Tetragonal CuCo4Ni3 from first principles

CuCo4Ni3 was built from MnCo4Ni3 (P-4m2; itself made from Ni3Fe by substitution) by replacing Mn by Cu.

Method
PBEsol: plane-wave DFT (Quantum ESPRESSO), gave the structure
PET-OMat-S: machine-learned potential, relaxed for itself
r2SCAN: meta-GGA DFT (VASP), at the PBEsol geometry

Computing times, on virtual CPUs of a shared server
Method | k-points | One run
PBEsol (Quantum ESPRESSO) | 11×11×6 | 3.4 min on 16 CPUs
r2SCAN (VASP) | 11×11×6 | not given
PET-OMat-S | n/a | under 1 s on 1 CPU
One run is the wall time to compute the 8-atom cell from scratch, at fixed geometry with those k-points, plus any analysis of its bands, orbitals and charges, which differs between methods.

The density of states is a broadened average over interpolated bands, and can be 20% or more from the value at the Fermi level itself. Bulk CuCo4Ni3 was computed with parallel spins. At its relaxed geometry under PBEsol, one antiparallel start ends about 145 meV per magnetic atom higher, and no other order was tried.

Structure
data_CuCo4Ni3
_symmetry_space_group_name_H-M 'P-4m2'
_symmetry_Int_Tables_number 115
_cell_length_a 3.485
_cell_length_b 3.485
_cell_length_c 6.913
_cell_angle_alpha 90
_cell_angle_beta 90
_cell_angle_gamma 90
loop_
_atom_site_label
_atom_site_fract_x
_atom_site_fract_y
_atom_site_fract_z
Cu1 0 0 0
Co1 0 0.5 0.2582
Co2 0 0 0.5
Co3 0.5 0.5 0.5
Ni1 0.5 0.5 0
Ni2 0.5 0 0.2547

Properties
Formation energy (eV/atom): PBEsol gives 0.038, PET-OMat-S gives 0.034
Spin moment per atom (μB): PBEsol gives 1.05, r2SCAN gives 1.14
Volume per atom (Å³): PBEsol gives 10.50, PET-OMat-S gives 10.92
Bulk modulus (GPa): PET-OMat-S gives 180
Density of states at E_F (states/eV per atom): PBEsol gives 1.11, r2SCAN gives 1.01

It has no band gap in PBEsol, and the states at the Fermi level are mainly Co d and Ni d.

Stability
At 0 K, PET-OMat-S finds no imaginary vibration in a supercell of 64 atoms. In PBEsol it is unstable against its elements.